Relaxed structures: Gd2Ti2O7

In Gd2Ti2O7, one Ti atom in 8 was replaced by Sc or Ta. All runs used one cell of 44 atoms, in which the atoms and the lattice relaxed.

Sc substituting for Ti in Gd2Ti2O7 (Fd-3m), 1 in 8, spin-polarized, relaxed in PBEsol:
{"group": "P2/m", "cell": {"a": 7.17, "b": 7.193, "c": 10.16, "beta": 90.29}, "sites": [["Gd", "1b", 0, 0.5, 0], ["Gd", "1c", 0, 0, 0.5], ["Gd", "1e", 0.5, 0.5, 0], ["Gd", "1g", 0.5, 0, 0.5], ["Gd", "4o", 0.2519, 0.2494, 0.7502], ["O", "2m", 0.2485, 0, 0.3267], ["O", "2m", 0.2506, 0, 0.6237], ["O", "2m", 0.2598, 0, 0.9099], ["O", "2n", 0.2504, 0.5, 0.578], ["O", "2n", 0.2525, 0.5, 0.8745], ["O", "2n", 0.2568, 0.5, 0.1733], ["O", "4o", 0.0393, 0.2189, 0.1302], ["O", "4o", 0.047, 0.2961, 0.3774], ["O", "4o", 0.4458, 0.2033, 0.1231], ["O", "4o", 0.4528, 0.2966, 0.3755], ["Sc", "1a", 0, 0, 0], ["Ti", "1d", 0.5, 0, 0], ["Ti", "1f", 0, 0.5, 0.5], ["Ti", "1h", 0.5, 0.5, 0.5], ["Ti", "4o", 0.2465, 0.2507, 0.2492]]}

Ta substituting for Ti in Gd2Ti2O7 (Fd-3m), 1 in 8, spin-polarized, relaxed in PBEsol:
{"group": "P2/m", "cell": {"a": 7.203, "b": 7.176, "c": 10.162, "beta": 90.22}, "sites": [["Gd", "1a", 0, 0, 0], ["Gd", "1d", 0.5, 0, 0], ["Gd", "1f", 0, 0.5, 0.5], ["Gd", "1h", 0.5, 0.5, 0.5], ["Gd", "4o", 0.2522, 0.2542, 0.7548], ["O", "2m", 0.2492, 0, 0.8751], ["O", "2m", 0.2504, 0, 0.173], ["O", "2m", 0.2514, 0, 0.5788], ["O", "2n", 0.2497, 0.5, 0.92], ["O", "2n", 0.2499, 0.5, 0.6249], ["O", "2n", 0.2513, 0.5, 0.3288], ["O", "4o", 0.0472, 0.2963, 0.1246], ["O", "4o", 0.0478, 0.2047, 0.3743], ["O", "4o", 0.4523, 0.2023, 0.3751], ["O", "4o", 0.4574, 0.2942, 0.1248], ["Ta", "1c", 0, 0, 0.5], ["Ti", "1b", 0, 0.5, 0], ["Ti", "1e", 0.5, 0.5, 0], ["Ti", "1g", 0.5, 0, 0.5], ["Ti", "4o", 0.2555, 0.2532, 0.2455]]}
